Relaxed structures: Hf2NbVN4

In Hf2NbVN4, one N atom in 16 (next to 3 Nb and 3 V) was replaced by C or O. All runs used one cell of 32 atoms, in which the atoms and the lattice relaxed.

Hf2NbVN4 (P3m1), relaxed in PBEsol (VASP):
{"group": "P3m1", "cell": {"a": 2.998, "c": 10.682}, "sites": [["Hf", "1a", 0, 0, 0.87], ["Hf", "1c", "2/3", "1/3", 0.1235], ["N", "1b", "1/3", "2/3", 0.2561], ["N", "1b", "1/3", "2/3", 0.5073], ["N", "1b", "1/3", "2/3", 0.7384], ["N", "1b", "1/3", "2/3", 0.9975], ["Nb", "1a", 0, 0, 0.3813], ["V", "1c", "2/3", "1/3", 0.6258]]}

C substituting for N (next to 3 Nb and 3 V) in Hf2NbVN4 (P3m1), 1 in 16, relaxed in r2SCAN (VASP):
{"group": "P3m1", "cell": {"a": 6.043, "c": 10.746}, "sites": [["C", "1a", 0, 0, 0.51], ["Hf", "1b", "1/3", "2/3", 0.8696], ["Hf", "1c", "2/3", "1/3", 0.1238], ["Hf", "3d", 0.1667, 0.3333, 0.1229], ["Hf", "3d", 0.3334, 0.1667, 0.8704], ["N", "1a", 0, 0, 0.2538], ["N", "1a", 0, 0, 0.7411], ["N", "1a", 0, 0, 0.9976], ["N", "3d", 0.0007, 0.5003, 0.5072], ["N", "3d", 0.0014, 0.5007, 0.2539], ["N", "3d", 0.5, 0.0001, 0.9974], ["N", "3d", 0.5008, 0.0016, 0.7406], ["Nb", "1b", "1/3", "2/3", 0.3801], ["Nb", "3d", 0.3326, 0.1663, 0.3819], ["V", "1c", "2/3", "1/3", 0.6267], ["V", "3d", 0.1661, 0.3322, 0.6247]]}

C substituting for N (next to 3 Nb and 3 V) in Hf2NbVN4 (P3m1), 1 in 16, relaxed in PBEsol (VASP):
{"group": "P3m1", "cell": {"a": 6.009, "c": 10.661}, "sites": [["C", "1a", 0, 0, 0.5101], ["Hf", "1b", "1/3", "2/3", 0.869], ["Hf", "1c", "2/3", "1/3", 0.1246], ["Hf", "3d", 0.1666, 0.3333, 0.124], ["Hf", "3d", 0.3334, 0.1667, 0.8693], ["N", "1a", 0, 0, 0.2555], ["N", "1a", 0, 0, 0.739], ["N", "1a", 0, 0, 0.9975], ["N", "3d", 0.0004, 0.5002, 0.5073], ["N", "3d", 0.0014, 0.5007, 0.2556], ["N", "3d", 0.5001, 0.0001, 0.9974], ["N", "3d", 0.5007, 0.0015, 0.7387], ["Nb", "1b", "1/3", "2/3", 0.3808], ["Nb", "3d", 0.3329, 0.1665, 0.3822], ["V", "1c", "2/3", "1/3", 0.6259], ["V", "3d", 0.1666, 0.3332, 0.6247]]}

O substituting for N (next to 3 Nb and 3 V) in Hf2NbVN4 (P3m1), 1 in 16, relaxed in r2SCAN (VASP):
{"group": "P3m1", "cell": {"a": 6.032, "c": 10.797}, "sites": [["Hf", "1b", "1/3", "2/3", 0.873], ["Hf", "1c", "2/3", "1/3", 0.1208], ["Hf", "3d", 0.1664, 0.3329, 0.1218], ["Hf", "3d", 0.3327, 0.1664, 0.8708], ["N", "1a", 0, 0, 0.2549], ["N", "1a", 0, 0, 0.7376], ["N", "1a", 0, 0, 0.9971], ["N", "3d", 0.0008, 0.5004, 0.7409], ["N", "3d", 0.5, 0.0001, 0.5075], ["N", "3d", 0.5001, 0.0002, 0.9975], ["N", "3d", 0.5003, 0.0006, 0.2547], ["Nb", "1b", "1/3", "2/3", 0.382], ["Nb", "3d", 0.337, 0.1685, 0.3788], ["O", "1a", 0, 0, 0.5036], ["V", "1c", "2/3", "1/3", 0.6254], ["V", "3d", 0.1723, 0.3445, 0.6299]]}

O substituting for N (next to 3 Nb and 3 V) in Hf2NbVN4 (P3m1), 1 in 16, relaxed in PBEsol (VASP):
{"group": "P3m1", "cell": {"a": 5.998, "c": 10.713}, "sites": [["Hf", "1b", "1/3", "2/3", 0.872], ["Hf", "1c", "2/3", "1/3", 0.122], ["Hf", "3d", 0.1665, 0.333, 0.1227], ["Hf", "3d", 0.3328, 0.1664, 0.87], ["N", "1a", 0, 0, 0.2566], ["N", "1a", 0, 0, 0.7353], ["N", "1a", 0, 0, 0.997], ["N", "3d", 0.0001, 0.5001, 0.5077], ["N", "3d", 0.0009, 0.5005, 0.7391], ["N", "3d", 0.5001, 0.0003, 0.9974], ["N", "3d", 0.5002, 0.0005, 0.2563], ["Nb", "1b", "1/3", "2/3", 0.3825], ["Nb", "3d", 0.3367, 0.1683, 0.3793], ["O", "1a", 0, 0, 0.5028], ["V", "1c", "2/3", "1/3", 0.6254], ["V", "3d", 0.1719, 0.3438, 0.6294]]}
